Relaxed structures: ZrSiSe4

In ZrSiSe4, a fraction x of the Zr atoms was replaced by Hf. Every composition used one cell of 12 atoms with 2 of these sites, and the atoms and the lattice relaxed.

HfZrSi2Se8 (I-4), relaxed in PBEsol (VASP):
{"group": "I-4", "cell": {"a": 6.135, "c": 13.725}, "sites": [["Hf", "2c", 0, 0.5, 0.25], ["Se", "8g", 0.1801, 0.7296, 0.4113], ["Se", "8g", 0.182, 0.2293, 0.8378], ["Si", "2b", 0, 0, 0.5], ["Si", "2d", 0, 0.5, 0.75], ["Zr", "2a", 0, 0, 0]]}

HfSiSe4 (I41/a), relaxed in PBEsol (VASP):
{"group": "I4_1/a", "origin": 2, "cell": {"a": 6.125, "c": 13.685}, "sites": [["Hf", "4b", 0, 0.25, 0.625], ["Se", "16f", 0.1819, 0.4784, 0.7868], ["Si", "4a", 0, 0.25, 0.125]]}

HfSiSe4 (I41/a), relaxed in r2SCAN (VASP):
{"group": "I4_1/a", "origin": 2, "cell": {"a": 6.153, "c": 13.901}, "sites": [["Hf", "4b", 0, 0.25, 0.625], ["Se", "16f", 0.1782, 0.4791, 0.7903], ["Si", "4a", 0, 0.25, 0.125]]}
